Relaxed structures: Ba2ScTaO6

In Ba2ScTaO6, one O atom in 24 (next to 1 Ta) was replaced by N or Cl. All runs used one cell of 40 atoms, in which the atoms and the lattice relaxed.

N substituting for O (next to 1 Ta) in Ba2ScTaO6 (P4/mmm), 1 in 24, spin-polarized, relaxed in PBE:
{"group": "I4mm", "cell": {"a": 8.253, "c": 16.85}, "sites": [["Ba", "8c", 0.2489, 0.2489, 0.6159], ["Ba", "8c", 0.2497, 0.2497, 0.3851], ["N", "2a", 0, 0, 0.8677], ["O", "2a", 0, 0, 0.1341], ["O", "2a", 0, 0, 0.3664], ["O", "2a", 0, 0, 0.6302], ["O", "4b", 0, 0.5, 0.1329], ["O", "4b", 0, 0.5, 0.3664], ["O", "8d", 0, 0.2502, 0.2499], ["O", "8d", 0, 0.2505, 0.4991], ["O", "8d", 0, 0.2507, 0.0011], ["O", "8d", 0, 0.2514, 0.7485], ["Sc", "2a", 0, 0, 0.0007], ["Sc", "2a", 0, 0, 0.5017], ["Sc", "4b", 0, 0.5, 0.0003], ["Ta", "2a", 0, 0, 0.2502], ["Ta", "2a", 0, 0, 0.7516], ["Ta", "4b", 0, 0.5, 0.2498]]}

Cl substituting for O (next to 1 Ta) in Ba2ScTaO6 (P4/mmm), 1 in 24, spin-polarized, relaxed in PBE:
{"group": "I4mm", "cell": {"a": 8.268, "c": 17.19}, "sites": [["Ba", "8c", 0.2415, 0.2415, 0.3862], ["Ba", "8c", 0.2485, 0.2485, 0.1165], ["Cl", "2a", 0, 0, 0.8741], ["O", "2a", 0, 0, 0.1373], ["O", "2a", 0, 0, 0.3678], ["O", "2a", 0, 0, 0.6228], ["O", "4b", 0, 0.5, 0.1336], ["O", "4b", 0, 0.5, 0.3641], ["O", "8d", 0, 0.2459, 0.7432], ["O", "8d", 0, 0.2493, 0.2513], ["O", "8d", 0, 0.2499, 0.006], ["O", "8d", 0, 0.25, 0.497], ["Sc", "2a", 0, 0, 0.0184], ["Sc", "2a", 0, 0, 0.4969], ["Sc", "4b", 0, 0.5, 0.0026], ["Ta", "2a", 0, 0, 0.2524], ["Ta", "2a", 0, 0, 0.731], ["Ta", "4b", 0, 0.5, 0.2491]]}
